Trigonal In3Ga4SbAs6 from first principles

In3Ga4SbAs6 was derived from In3Ga4PAs6 (R3m; itself made from GaAs by substitution) by replacing P by Sb.

r2SCAN: meta-GGA DFT (VASP), gave the structure
PBEsol: plane-wave DFT (VASP), relaxed for itself
PET-OMat-S: machine-learned potential, relaxed for itself

Computing times, on virtual CPUs of a shared Intel Xeon server
Method | k-points | One run
r2SCAN (VASP) | 8×8×8 | 4.8 min on 16 CPUs
PBEsol (VASP) | 8×8×8 | 3.6 min on 16 CPUs
HSE06 (VASP) | 4×4×4 | 55 min on 16 CPUs
PET-OMat-S | n/a | under 1 s on 1 CPU
One run is the wall time to compute the 14-atom cell from scratch, at fixed geometry with those k-points, plus any analysis of its bands, orbitals and charges, which differs between methods. Semilocal runs correct the energies, forces and stresses of HSE06 (VASP) for a coarse k-mesh, and a single run's time leaves them out.

The crystal is trigonal (R3m). Its primitive cell in extended XYZ format, in Å:
14
Lattice="2.0958 3.6301 0 -2.0958 3.6301 0 0 -2.4201 24.0136" pbc="T T T"
Sb 0 4.84 21.394
Ga 0 0 20.436
Ga 0 4.84 13.637
Ga 0 2.42 6.832
Ga 0 4.84 3.618
As 0 0 17.995
As 0 2.42 14.391
As 0 4.84 11.187
As 0 0 7.587
As 0 2.42 4.37
As 0 4.84 1.165
In 0 0 0.206
In 0 2.42 17.035
In 0 0 10.232

Property | r2SCAN | PBEsol | PET-OMat-S
Formation energy (eV/atom) | −0.367 | −0.210 | −0.239
Volume per atom (Å³) | 26.10 | 25.92 | 27.22
Bulk modulus (GPa) | n/a | n/a | 51

It has no band gap in r2SCAN. The tight-binding model GFN1-xTB has no result, as it failed a test of convergence.

At 0 K, PET-OMat-S finds no imaginary vibration in a supercell of 56 atoms.